Relaxed structures: CoPd2Sb8

In CoPd2Sb8, a fraction x of the Sb atoms was replaced by Ge. Every composition used one cell of 11 atoms with 8 of these sites, and the atoms and the lattice relaxed.

CoPd2Sb8 (P-1), relaxed in r2SCAN:
{"group": "P-1", "cell": {"a": 5.578, "b": 6.599, "c": 7.511, "alpha": 74.35, "beta": 80.22, "gamma": 79.59}, "sites": [["Co", "1a", 0, 0, 0], ["Pd", "2i", 0.3157, 0.3249, 0.3693], ["Sb", "2i", 0.1842, 0.3032, 0.0434], ["Sb", "2i", 0.1922, 0.6223, 0.586], ["Sb", "2i", 0.314, 0.7602, 0.1869], ["Sb", "2i", 0.3245, 0.0164, 0.7034]]}

CoPd2GeSb7 (P1), relaxed in PBEsol:
11
Lattice="5.4675 -0.3358 0.2759 1.7312 6.1915 0.044 1.0804 1.6322 7.1528" pbc="T T T"
Ge 1.502 1.792 0.494
Sb 3.255 4.83 1.37
Sb 5.733 6.309 2.345
Pd 2.666 2.499 2.663
Sb 5.493 2.709 3.208
Sb 2.791 4.787 4.24
Pd 5.568 5.008 4.737
Sb 2.551 1.26 5.106
Sb 4.986 2.711 6.121
Co 1.094 1.665 7.148
Sb 6.837 5.504 7.083

CoPd2Ge5Sb3 (P1), relaxed in PBEsol:
11
Lattice="5.0763 -0.0514 0.4682 1.9597 5.9066 -0.0827 1.3348 1.388 7.1906" pbc="T T T"
Ge 1.356 1.774 0.736
Sb 3.352 4.46 1.239
Ge 5.744 6.153 2.366
Pd 2.469 2.508 2.919
Ge 4.994 2.393 3.702
Ge 3.402 4.846 3.871
Pd 5.875 4.744 4.577
Ge 2.628 1.191 5.175
Sb 4.943 2.8 6.371
Sb 7.07 5.309 6.929
Co 1.357 1.427 7.187

CoPd2Ge7Sb (P1), relaxed in PBEsol:
11
Lattice="4.7942 -0.124 0.5178 1.7455 5.673 0.0763 1.3065 1.4769 7.2991" pbc="T T T"
Ge 1.299 1.74 0.576
Sb 3.106 4.055 1.398
Ge 5.394 5.815 2.53
Pd 2.029 2.175 3.01
Ge 3.186 5.312 3.908
Ge 4.413 2.446 3.952
Pd 5.571 4.532 4.842
Ge 2.749 1.177 5.516
Ge 4.856 2.823 6.638
Ge 6.64 5.125 7.115
Co 3.041 7.081 7.355

CoPd2Ge8 (P-1), relaxed in PBEsol:
{"group": "P-1", "cell": {"a": 4.791, "b": 5.835, "c": 7.458, "alpha": 76.31, "beta": 74.21, "gamma": 75.56}, "sites": [["Co", "1a", 0, 0, 0], ["Ge", "2i", 0.1429, 0.3053, 0.0769], ["Ge", "2i", 0.2853, 0.7183, 0.4976], ["Ge", "2i", 0.3298, 0.0265, 0.7145], ["Ge", "2i", 0.3345, 0.7066, 0.1385], ["Pd", "2i", 0.237, 0.3236, 0.3936]]}
